Relaxed structures: TaWAl10

One point defect at a time was put into TaWAl10: Al vacancy (site 1 of 5); Ta-on-Al antisite (site 2 of 5). The perfect cell has 36 atoms. Its lattice was held, and the atoms relaxed.

A neutral Al vacancy (site 1 of 5) in TaWAl10 (P312), 36-atom cell, relaxed in r2SCAN (VASP):
{"group": "R32", "cell": {"a": 8.499, "c": 26.709}, "sites": [["Al", "3b", 0, 0, 0.5], ["Al", "6c", 0, 0, 0.1659], ["Al", "6c", 0, 0, 0.3324], ["Al", "9d", 0, 0.337, 0], ["Al", "9e", 0, 0.6671, 0.5], ["Al", "18f", 0.1011, 0.2201, 0.0831], ["Al", "18f", 0.1093, 0.5536, 0.4178], ["Al", "18f", 0.1097, 0.5538, 0.0836], ["Ta", "9d", 0, 0.6716, 0], ["W", "9e", 0, 0.3316, 0.5]]}

A neutral Al vacancy (site 1 of 5) in TaWAl10 (P312), 36-atom cell, relaxed in PBE (VASP):
{"group": "R32", "cell": {"a": 8.578, "c": 26.905}, "sites": [["Al", "3b", 0, 0, 0.5], ["Al", "6c", 0, 0, 0.166], ["Al", "6c", 0, 0, 0.3324], ["Al", "9d", 0, 0.3341, 0], ["Al", "9e", 0, 0.6676, 0.5], ["Al", "18f", 0.1023, 0.2201, 0.0828], ["Al", "18f", 0.1083, 0.5534, 0.4178], ["Al", "18f", 0.1088, 0.5521, 0.0837], ["Ta", "9d", 0, 0.668, 0], ["W", "9e", 0, 0.332, 0.5]]}

A neutral Ta-on-Al antisite (site 2 of 5) in TaWAl10 (P312), 36-atom cell, relaxed in r2SCAN (VASP):
{"group": "R32", "cell": {"a": 8.499, "c": 26.709}, "sites": [["Al", "3b", 0, 0, 0.5], ["Al", "6c", 0, 0, 0.1684], ["Al", "6c", 0, 0, 0.3332], ["Al", "9d", 0, 0.6641, 0], ["Al", "9e", 0, 0.3324, 0.5], ["Al", "18f", 0.1077, 0.5512, 0.5825], ["Al", "18f", 0.1088, 0.2216, 0.5833], ["Al", "18f", 0.1092, 0.2236, 0.2502], ["Ta", "3a", 0, 0, 0], ["Ta", "9e", 0, 0.6672, 0.5], ["W", "9d", 0, 0.3331, 0]]}

A neutral Ta-on-Al antisite (site 2 of 5) in TaWAl10 (P312), 36-atom cell, relaxed in PBE (VASP):
{"group": "R32", "cell": {"a": 8.578, "c": 26.905}, "sites": [["Al", "3b", 0, 0, 0.5], ["Al", "6c", 0, 0, 0.1685], ["Al", "6c", 0, 0, 0.3332], ["Al", "9d", 0, 0.6647, 0], ["Al", "9e", 0, 0.3326, 0.5], ["Al", "18f", 0.1071, 0.5514, 0.5827], ["Al", "18f", 0.1089, 0.5521, 0.917], ["Al", "18f", 0.1091, 0.2221, 0.5833], ["Ta", "3a", 0, 0, 0], ["Ta", "9e", 0, 0.6672, 0.5], ["W", "9d", 0, 0.3332, 0]]}
